Computed properties of Mn5Co6Al (Cmmm)

The starting structure is a calculated one from the Alexandria database (agm006115099).

How was it computed?
VASP relaxed the cell in PBEsol, with PBE PAW potentials (Al, Mn_pv, Co), a 500 eV cutoff, Gaussian smearing of 0.1 eV. That geometry also served for r2SCAN (VASP). A copy was also relaxed with the machine-learned potential SevenNet-l3i5.

Computing times, on virtual CPUs of a shared Intel Xeon server
Method | k-points | One run
PBEsol (VASP) | 9×9×6 | not given
r2SCAN (VASP) | 9×9×6 | not given
SevenNet-l3i5 | n/a | 1.2 s on 1 CPU
PBEsol+DMFT (w2dynamics) | 10×6×10 | 16 min on 16 CPUs
One run is the wall time to compute the 12-atom cell from scratch, at fixed geometry with those k-points, plus any analysis of its bands, orbitals and charges, which differs between methods. DMFT's k-points and times are for primitive cells, which can have fewer atoms, and one run covers its bands and all the iterations of its loop.

The formation energy's elemental references include antiferromagnetic fcc Mn. The density of states is a broadened average over interpolated bands, and can be 20% or more from the value at the Fermi level itself. The spins were started parallel, and another order may lie lower.

Where are the atoms?
The crystal is orthorhombic (Cmmm). Its primitive cell in extended XYZ format, in Å:
12
Lattice="1.9848 -5.9575 0 1.9848 5.9575 0 0 0 5.6259" pbc="T T T"
Al 0 0 2.813
Mn 0 0 0
Mn 1.985 -1.982 0
Mn 1.985 1.982 0
Mn 1.985 -1.961 2.813
Mn 1.985 1.961 2.813
Co 1.985 0 1.363
Co 1.985 0 4.262
Co 1.985 -3.945 1.391
Co 1.985 3.945 4.235
Co 1.985 3.945 1.391
Co 1.985 -3.945 4.235

What does the calculation predict?
Property | PBEsol | SevenNet-l3i5 | r2SCAN
Formation energy (eV/atom) | −0.109 | −0.099 | n/a
Spin moment per atom (μB) | 1.67 | n/a | 1.67
Volume per atom (Å³) | 11.09 | 11.69 | n/a
Bulk modulus (GPa) | n/a | 72 | n/a
Density of states within 0.4 eV of E_F (states/eV per atom) | 0.73 | n/a | 0.66

It has no band gap in PBEsol, and the states at the Fermi level are mainly Mn d and Co d. Dynamical mean-field theory (PBEsol+DMFT in w2dynamics; U = 7.3 eV and J = 0.88 eV on Co d; U = 6 eV and J = 0.76 eV on Mn d) describes the paramagnet at 600 K. Such results depend on U and J. The paramagnet is a bad metal, in which d electrons of Mn scatter too strongly to form quasiparticles, so it has no mass enhancement. It has unscreened d moments of up to 3.2 μB.

What is known of its stability?
At 0 K, SevenNet-l3i5 finds no imaginary vibration at the zone centre.